Relaxed structures: IrNi3Si4

In IrNi3Si4, every Ni atom was replaced by Co, Ru or Pt. Each began in the structure of IrNi3Si4, and the atoms and the lattice relaxed within its symmetry.

IrNi3Si4 (Pm), relaxed in LDA (SIESTA):
{"group": "Pm", "cell": {"a": 5.174, "b": 3.309, "c": 5.707, "beta": 90.05}, "sites": [["Ir", "1b", 0.494, 0.5, 0.3124], ["Ni", "1a", 0.011, 0, 0.8076], ["Ni", "1a", 0.5052, 0, 0.6955], ["Ni", "1b", 0.9929, 0.5, 0.1875], ["Si", "1a", 0.1721, 0, 0.4238], ["Si", "1a", 0.6863, 0, 0.067], ["Si", "1b", 0.3166, 0.5, 0.9131], ["Si", "1b", 0.8219, 0.5, 0.5932]]}

IrCo3Si4 (Pm), spin-polarized, relaxed in PBEsol (VASP):
{"group": "Pm", "cell": {"a": 5.354, "b": 2.954, "c": 6.06, "beta": 90.57}, "sites": [["Co", "1a", 0.0075, 0, 0.7999], ["Co", "1a", 0.5032, 0, 0.7024], ["Co", "1b", 0.997, 0.5, 0.1969], ["Ir", "1b", 0.4966, 0.5, 0.3038], ["Si", "1a", 0.1726, 0, 0.4473], ["Si", "1a", 0.6991, 0, 0.0447], ["Si", "1b", 0.308, 0.5, 0.9308], ["Si", "1b", 0.816, 0.5, 0.5742]]}

IrCo3Si4 (Pm), spin-polarized, relaxed in LDA (SIESTA):
{"group": "Pm", "cell": {"a": 5.338, "b": 2.937, "c": 5.999, "beta": 90.56}, "sites": [["Co", "1a", 0.0084, 0, 0.8011], ["Co", "1a", 0.5035, 0, 0.7012], ["Co", "1b", 0.9967, 0.5, 0.1956], ["Ir", "1b", 0.4963, 0.5, 0.3052], ["Si", "1a", 0.1712, 0, 0.447], ["Si", "1a", 0.6996, 0, 0.0445], ["Si", "1b", 0.3086, 0.5, 0.9297], ["Si", "1b", 0.8157, 0.5, 0.5756]]}

IrRu3Si4 (Pm), relaxed in PBEsol (VASP):
{"group": "Pm", "cell": {"a": 5.732, "b": 2.943, "c": 6.343, "beta": 90.25}, "sites": [["Ir", "1b", 0.4901, 0.5, 0.3006], ["Ru", "1a", 0.0112, 0, 0.8026], ["Ru", "1a", 0.5103, 0, 0.7013], ["Ru", "1b", 0.9899, 0.5, 0.1973], ["Si", "1a", 0.1806, 0, 0.4506], ["Si", "1a", 0.6886, 0, 0.0487], ["Si", "1b", 0.3137, 0.5, 0.9446], ["Si", "1b", 0.8156, 0.5, 0.5543]]}

IrRu3Si4 (Pm), relaxed in LDA (SIESTA):
{"group": "Pm", "cell": {"a": 5.714, "b": 2.93, "c": 6.333, "beta": 90.26}, "sites": [["Ir", "1b", 0.4908, 0.5, 0.3009], ["Ru", "1a", 0.0105, 0, 0.8026], ["Ru", "1a", 0.5097, 0, 0.7011], ["Ru", "1b", 0.9906, 0.5, 0.1971], ["Si", "1a", 0.1811, 0, 0.4508], ["Si", "1a", 0.6884, 0, 0.0486], ["Si", "1b", 0.3137, 0.5, 0.9453], ["Si", "1b", 0.8154, 0.5, 0.5535]]}

IrPt3Si4 (Pm), relaxed in PBEsol (VASP):
{"group": "Pm", "cell": {"a": 5.479, "b": 3.593, "c": 5.954, "beta": 90.33}, "sites": [["Ir", "1b", 0.5002, 0.5, 0.6949], ["Pt", "1a", 0.4989, 0, 0.3072], ["Pt", "1a", 0.9973, 0, 0.1936], ["Pt", "1b", 0.9995, 0.5, 0.8057], ["Si", "1a", 0.1879, 0, 0.5889], ["Si", "1a", 0.6703, 0, 0.9127], ["Si", "1b", 0.3279, 0.5, 0.0785], ["Si", "1b", 0.8181, 0.5, 0.4185]]}

IrPt3Si4 (Pm), relaxed in LDA (SIESTA):
{"group": "Pm", "cell": {"a": 5.47, "b": 3.575, "c": 5.934, "beta": 90.29}, "sites": [["Ir", "1b", 0.4999, 0.5, 0.6943], ["Pt", "1a", 0.4994, 0, 0.3079], ["Pt", "1a", 0.9979, 0, 0.1928], ["Pt", "1b", 0.9989, 0.5, 0.8067], ["Si", "1a", 0.1881, 0, 0.5898], ["Si", "1a", 0.6705, 0, 0.9115], ["Si", "1b", 0.3276, 0.5, 0.0792], ["Si", "1b", 0.8178, 0.5, 0.4179]]}

IrRu3Si4 (Pm), held on the lattice of IrNi3Si4, relaxed in PBEsol (VASP):
{"group": "Pm", "cell": {"a": 5.186, "b": 3.356, "c": 5.745, "beta": 90.03}, "sites": [["Ir", "1b", 0.4833, 0.5, 0.3083], ["Ru", "1a", 0.0177, 0, 0.8136], ["Ru", "1a", 0.5185, 0, 0.6898], ["Ru", "1b", 0.9835, 0.5, 0.1891], ["Si", "1a", 0.1646, 0, 0.4254], ["Si", "1a", 0.6664, 0, 0.0769], ["Si", "1b", 0.3316, 0.5, 0.9163], ["Si", "1b", 0.8345, 0.5, 0.5806]]}

IrRu3Si4 (Pm), held on the lattice of IrNi3Si4, relaxed in LDA (SIESTA):
{"group": "Pm", "cell": {"a": 5.174, "b": 3.309, "c": 5.706, "beta": 90.05}, "sites": [["Ir", "1b", 0.4829, 0.5, 0.3086], ["Ru", "1a", 0.018, 0, 0.8144], ["Ru", "1a", 0.5189, 0, 0.6888], ["Ru", "1b", 0.9832, 0.5, 0.1888], ["Si", "1a", 0.1642, 0, 0.4267], ["Si", "1a", 0.6657, 0, 0.0758], ["Si", "1b", 0.3323, 0.5, 0.9175], ["Si", "1b", 0.8349, 0.5, 0.5795]]}
